Trigonal Ca2Au2AsP from first principles

This crystal was derived from Ca2Au2AsSb (P3m1) by replacing Sb by P.

How was it computed?
Our DFT code relaxed the cell in PBEsol, with our DFT code's soft PAW datasets, plane waves to 420 eV, Gaussian smearing of 0.1 eV. A copy was also relaxed with the machine-learned potential PET-MAD-S 1.6.

Computing times, on virtual CPUs of a shared AMD EPYC server
Method | k-points | One run
PBEsol (our DFT code) | 9×9×5 | 43 s on 1 CPU
r2SCAN (our DFT code) | 9×9×5 | 30 s on 1 CPU
OFR2 (VASP) | 9×9×5 | not given
HSE06 (our DFT code) | 9×9×5 | 73 s on 6 CPUs
PET-MAD-S 1.6 | n/a | under 1 s on 1 CPU
One run is the wall time to compute the 6-atom cell from scratch, at fixed geometry with those k-points, plus any analysis of its bands, orbitals and charges, which differs between methods.

The formation energy's elemental references include orthorhombic P.

What does the calculation predict?
Property | Method and value
Formation energy (eV/atom) | PBEsol gives −0.899, PET-MAD-S 1.6 gives −0.983
Volume per atom (Å³) | PBEsol gives 21.01, PET-MAD-S 1.6 gives 21.66
Bulk modulus (GPa) | PBEsol gives 70, PET-MAD-S 1.6 gives 68
Shear modulus (GPa) | PBEsol gives 36, PET-MAD-S 1.6 gives 34
Debye temperature from elasticity (K) | PBEsol gives 262, PET-MAD-S 1.6 gives 253
Highest TO phonon at Γ (cm⁻¹) | PBEsol gives 230, PET-MAD-S 1.6 gives 216

It has no band gap in PBEsol.

What is known of its stability?
At 0 K, PBEsol finds no imaginary vibration at the zone centre. r2SCAN in our DFT code and OFR2 in the program VASP relax the crystal into a higher symmetry, or very nearly so.

Where are the atoms?
The crystal is trigonal (P3m1). Its primitive cell in extended XYZ format, in Å:
6
Lattice="4.3118 0 0 -2.1559 3.7342 0 0 0 7.8302" pbc="T T T"
Ca 0 0 7.694
Ca 0 0 3.846
As 2.156 1.245 1.915
P 0 2.489 5.804
Au 0 2.489 1.812
Au 2.156 1.245 5.751